Crystal record: In3Ga2As2Sb3 (I-4m2)

The starting structure is that of InSb (F-43m), with 2/5 of the In replaced by Ga and 2/5 of the Sb replaced by As in one ordered arrangement.

Our DFT code relaxed the cell in r2SCAN, with our DFT code's soft PAW datasets, plane waves to 500 eV, Gaussian smearing of 0.02 eV. That geometry also served for the hybrid HSE06 (our DFT code). A copy was also relaxed with PBEsol (our DFT code).

Computing times, on virtual CPUs of a shared Intel Xeon server
Method | k-points | One run
r2SCAN (our DFT code) | 6×6×6 | 2.8 min on 1 CPU
r2SCAN (VASP) | 6×6×6 | not given
PBEsol (our DFT code) | 6×6×6 | 1.6 min on 1 CPU
r2SCAN+rVV10 (our DFT code) | 6×6×6 | 2.1 min on 1 CPU
HSE06 (our DFT code) | 4×4×4 | 2.2 min on 4 CPUs
HISS (our DFT code) | 4×4×4 | 96 s on 4 CPUs
One run is the wall time to compute the 10-atom cell from scratch, at fixed geometry with those k-points, plus any analysis of its bands, orbitals and charges, which differs between methods. Semilocal runs correct the energies, forces and stresses of HSE06 (our DFT code) and HISS (our DFT code) for a coarse k-mesh, and a single run's time leaves them out.

Spin-orbit coupling is left out of the properties listed below, though the crystal holds Sb. The HSE06 k-mesh is coarse, which can put its gap about 0.1 eV off.

data_In3Ga2As2Sb3
_symmetry_space_group_name_H-M 'I-4m2'
_symmetry_Int_Tables_number 119
_cell_length_a 4.389
_cell_length_b 4.389
_cell_length_c 31.088
_cell_angle_alpha 90
_cell_angle_beta 90
_cell_angle_gamma 90
loop_
_atom_site_label
_atom_site_fract_x
_atom_site_fract_y
_atom_site_fract_z
Ga1 0 0 0.4094
As1 0.5 0 0.0486
In1 0 0 0
In2 0 0 0.1945
Sb1 0 0.5 0.1389
Sb2 0.5 0 0.25

Band gap (eV): r2SCAN gives 0.00, HSE06 gives 0.21, PBEsol gives 0.00
Formation energy (eV/atom): r2SCAN gives −0.262, PBEsol gives −0.111
Volume per atom (Å³): r2SCAN gives 29.94, PBEsol gives 29.56
Bulk modulus (GPa): PBEsol gives 50

It has no band gap in r2SCAN. The hybrid HISS in our DFT code disagrees on the band gap, giving 0.47 eV.

At 0 K, PBEsol finds no imaginary vibration at the zone centre.